PtNi3GeSi (P3m1)

PtNi3GeSi was derived from PdNi3GeSi (P3m1; itself made from Ni2Si by substitution) by replacing Pd by Pt.

How was it computed?
We optimised the atoms and lattice with plane-wave PBEsol in VASP, keeping the symmetry. For comparison we relaxed it with the machine-learned potential PET-OMat-S.

Computing times, on virtual CPUs of a shared server
Method | k-points | One run
PBEsol (VASP) | 11×11×7 | 90 s on 1 CPU
r2SCAN (VASP) | 11×11×7 | 3.1 min on 2 CPUs
PET-OMat-S | n/a | under 1 s on 1 CPU
One run is the wall time to compute the 6-atom cell from scratch, at fixed geometry with those k-points, plus any analysis of its bands, orbitals and charges, which differs between methods.

A machine-learned potential finds that this structure, once disturbed, distorts and gains at least 53 meV per atom. The properties listed below are for a state with no moment on Ni. The plasma energy is the unscreened one, from the bands' slopes on the Fermi surface, which was sampled on a fine grid of its own, and not on the k-mesh. It is not the plasmon's energy, which is shifted by transitions between bands. Among metals that have been measured, Drude fits to optical data mostly come within 10% of such values for simple and noble metals. They are up to about 40% lower for transition metals and their compounds, and lower still for strongly correlated ones. The mean over directions is a root mean square. Spin-orbit coupling can matter with Pt: in tests on metals with 5d elements, it lowered the plasma energy by 5% typically and 17% at most. The product ρλ of resistivity and mean free path follows from the Fermi surface alone, which was sampled on a fine grid of its own, and not on the k-mesh. It assumes one mean free path λ for all electrons, and gives neither ρ nor λ by itself. The smaller it is, the less resistivity a thin film's or wire's surfaces add. As a guide to real films it is rough: among metals that have been measured, fits to resistivity against thickness match it for some, and are larger for most, at times tenfold. The mean over directions is a harmonic one, and can be far from the value in any one direction: here the values in the basal plane and along c differ by a factor of up to 1.6. Spin-orbit coupling can matter with Pt: in tests on W and Pt, it raised ρλ by 10 to 25%.

Where are the atoms?
data_PtNi3GeSi
_symmetry_space_group_name_H-M 'P3m1'
_symmetry_Int_Tables_number 156
_cell_length_a 3.976
_cell_length_b 3.976
_cell_length_c 5.218
_cell_angle_alpha 90
_cell_angle_beta 90
_cell_angle_gamma 120
loop_
_atom_site_label
_atom_site_fract_x
_atom_site_fract_y
_atom_site_fract_z
Si1 0.6667 0.3333 0.7659
Ni1 0.6667 0.3333 0.2312
Ni2 0 0 0.7655
Ni3 0.3333 0.6667 0.9989
Ge1 0 0 0.2312
Pt1 0.3333 0.6667 0.5072

What is known of its stability?
At 0 K, PET-OMat-S finds it unstable, with imaginary vibration in a supercell of 48 atoms (down to 42i cm⁻¹).

What does the calculation predict?
Property | Method and value
Formation energy (eV/atom) | PBEsol gives −0.459, PET-OMat-S gives −0.392
Volume per atom (Å³) | PBEsol gives 11.91, PET-OMat-S gives 12.33
Drude plasma energy (mean over directions), in eV | PBEsol gives 5.10
Resistivity times mean free path, ρλ (mean over directions), in 10⁻¹⁶ Ω m² | PBEsol gives 9.37

It has no band gap in PBEsol, and the states at the Fermi level are mainly Ni d.